Relaxed structures: LaFeS3

In LaFeS3 at 4.5 GPa, every Fe atom was replaced by Al, Sc or Co. Each began in the structure of LaFeS3, and the atoms and the lattice relaxed at 4.5 GPa within its symmetry.

LaAlS3 (R3m), at 4.5 GPa, relaxed in PBE (VASP):
{"group": "R3m", "cell": {"a": 6.492, "c": 8.134}, "sites": [["Al", "3a", 0, 0, 0.0561], ["La", "3a", 0, 0, 0.5871], ["S", "9b", 0.0075, 0.5038, 0.5432]]}

LaScS3 (R3m), at 4.5 GPa, relaxed in PBE (VASP):
{"group": "R3m", "cell": {"a": 6.702, "c": 8.903}, "sites": [["La", "3a", 0, 0, 0.6246], ["S", "9b", 0.008, 0.504, 0.5344], ["Sc", "3a", 0, 0, 0.0451]]}

LaCoS3 (R3m), at 4.5 GPa, relaxed in PBE (VASP):
{"group": "R3m", "cell": {"a": 6.292, "c": 7.718}, "sites": [["Co", "3a", 0, 0, 0.0924], ["La", "3a", 0, 0, 0.5469], ["S", "9b", 0.0242, 0.5121, 0.5445]]}
